Relaxed structures: Ti4NiCu3Al4

Biaxial strain was applied to Ti4NiCu3Al4 in the (001) plane. Positive strain is tensile. Indices refer to the conventional cell of the ordered crystal (Pm). The atoms and the rest of the lattice relaxed, so that the only stress is the imposed one.

Ti4NiCu3Al4 (Pm), -1.5% biaxial strain in the (001) plane, spin-polarized, relaxed in PBE (VASP):
{"group": "Pm", "cell": {"a": 4.9, "b": 7.946, "c": 5.003, "beta": 118.06}, "sites": [["Al", "1a", 0.3524, 0, 0.1599], ["Al", "1a", 0.8341, 0, 0.6498], ["Al", "2c", 0.9958, 0.2626, 0.0117], ["Cu", "1a", 0.8409, 0, 0.1663], ["Cu", "1b", 0.1683, 0.5, 0.8297], ["Cu", "1b", 0.6516, 0.5, 0.8284], ["Ni", "1b", 0.1728, 0.5, 0.3491], ["Ti", "2c", 0.3308, 0.1984, 0.6572], ["Ti", "2c", 0.6634, 0.3225, 0.3396]]}

Ti4NiCu3Al4 (Pm), -0.75% biaxial strain in the (001) plane, spin-polarized, relaxed in PBE (VASP):
{"group": "Pm", "cell": {"a": 4.937, "b": 8.006, "c": 4.992, "beta": 118.34}, "sites": [["Al", "1a", 0.3518, 0, 0.1603], ["Al", "1a", 0.835, 0, 0.6498], ["Al", "2c", 0.9957, 0.2627, 0.0113], ["Cu", "1a", 0.8399, 0, 0.1649], ["Cu", "1b", 0.1687, 0.5, 0.8303], ["Cu", "1b", 0.652, 0.5, 0.8294], ["Ni", "1b", 0.1728, 0.5, 0.3486], ["Ti", "2c", 0.3315, 0.1988, 0.6582], ["Ti", "2c", 0.6627, 0.3225, 0.3387]]}

Ti4NiCu3Al4 (Pm), +0.75% biaxial strain in the (001) plane, spin-polarized, relaxed in PBE (VASP):
{"group": "Pm", "cell": {"a": 4.971, "b": 8.127, "c": 5.012, "beta": 118.88}, "sites": [["Al", "1a", 0.1612, 0, 0.3508], ["Al", "1a", 0.65, 0, 0.837], ["Al", "2c", 0.0107, 0.2629, 0.9954], ["Cu", "1a", 0.1624, 0, 0.838], ["Cu", "1b", 0.8313, 0.5, 0.6527], ["Cu", "1b", 0.8313, 0.5, 0.1694], ["Ni", "1b", 0.3479, 0.5, 0.1731], ["Ti", "2c", 0.3368, 0.3225, 0.6612], ["Ti", "2c", 0.6605, 0.1996, 0.3329]]}

Ti4NiCu3Al4 (Pm), +1.5% biaxial strain in the (001) plane, spin-polarized, relaxed in PBE (VASP):
{"group": "Pm", "cell": {"a": 4.962, "b": 8.188, "c": 5.049, "beta": 119.14}, "sites": [["Al", "1a", 0.1616, 0, 0.3504], ["Al", "1a", 0.6502, 0, 0.838], ["Al", "2c", 0.0104, 0.263, 0.9952], ["Cu", "1a", 0.1612, 0, 0.8372], ["Cu", "1b", 0.8317, 0.5, 0.1697], ["Cu", "1b", 0.8321, 0.5, 0.653], ["Ni", "1b", 0.3475, 0.5, 0.1733], ["Ti", "2c", 0.3357, 0.3225, 0.6603], ["Ti", "2c", 0.6617, 0.1999, 0.3337]]}

Ti4NiCu3Al4 (Pm), +1.5% biaxial strain in the (001) plane, other dimensions held, spin-polarized, relaxed in PBE (VASP):
{"group": "Pm", "cell": {"a": 4.998, "b": 8.188, "c": 5.049, "beta": 118.97}, "sites": [["Al", "1a", 0.1611, 0, 0.3508], ["Al", "1a", 0.6501, 0, 0.8374], ["Al", "2c", 0.0109, 0.2632, 0.9953], ["Cu", "1a", 0.1621, 0, 0.838], ["Cu", "1b", 0.8313, 0.5, 0.1694], ["Cu", "1b", 0.8315, 0.5, 0.6527], ["Ni", "1b", 0.3479, 0.5, 0.1734], ["Ti", "2c", 0.3366, 0.3227, 0.6609], ["Ti", "2c", 0.6606, 0.2002, 0.333]]}
